Relaxed structures: LiAlGe

In LiAlGe, every Ge atom was replaced by Si or Sn. Each began in the structure of LiAlGe, and the atoms and the lattice relaxed within its symmetry.

LiAlGe (F-43m), relaxed in PBEsol (VASP):
{"group": "F-43m", "cell": {"a": 5.956}, "sites": [["Al", "4a", 0, 0, 0], ["Ge", "4c", 0.25, 0.25, 0.25], ["Li", "4b", 0, 0, 0.5]]}

LiAlGe (F-43m), relaxed in MS2 (GPAW):
{"group": "F-43m", "cell": {"a": 5.976}, "sites": [["Al", "4a", 0, 0, 0], ["Ge", "4c", 0.25, 0.25, 0.25], ["Li", "4b", 0, 0, 0.5]]}

LiAlGe (F-43m), relaxed in AM05 (SIESTA):
{"group": "F-43m", "cell": {"a": 5.988}, "sites": [["Al", "4a", 0, 0, 0], ["Ge", "4c", 0.25, 0.25, 0.25], ["Li", "4b", 0, 0, 0.5]]}

LiAlSn (F-43m), relaxed in MS2 (GPAW):
{"group": "F-43m", "cell": {"a": 6.396}, "sites": [["Al", "4a", 0, 0, 0], ["Li", "4b", 0, 0, 0.5], ["Sn", "4c", 0.25, 0.25, 0.25]]}

LiAlSn (F-43m), relaxed in AM05 (SIESTA):
{"group": "F-43m", "cell": {"a": 6.413}, "sites": [["Al", "4a", 0, 0, 0], ["Li", "4b", 0, 0, 0.5], ["Sn", "4c", 0.25, 0.25, 0.25]]}

LiAlSn (F-43m), held on the lattice of LiAlGe, relaxed in PBEsol (VASP):
{"group": "F-43m", "cell": {"a": 5.956}, "sites": [["Al", "4a", 0, 0, 0], ["Li", "4b", 0, 0, 0.5], ["Sn", "4c", 0.25, 0.25, 0.25]]}

LiAlSn (F-43m), held on the lattice of LiAlGe, relaxed in LDA (GPAW):
{"group": "F-43m", "cell": {"a": 5.913}, "sites": [["Al", "4a", 0, 0, 0], ["Li", "4b", 0, 0, 0.5], ["Sn", "4c", 0.25, 0.25, 0.25]]}

LiAlSn (F-43m), held on the lattice of LiAlGe, relaxed in MS2 (GPAW):
{"group": "F-43m", "cell": {"a": 5.976}, "sites": [["Al", "4a", 0, 0, 0], ["Li", "4b", 0, 0, 0.5], ["Sn", "4c", 0.25, 0.25, 0.25]]}

LiAlSn (F-43m), held on the lattice of LiAlGe, relaxed in AM05 (SIESTA):
{"group": "F-43m", "cell": {"a": 5.988}, "sites": [["Al", "4a", 0, 0, 0], ["Li", "4b", 0, 0, 0.5], ["Sn", "4c", 0.25, 0.25, 0.25]]}
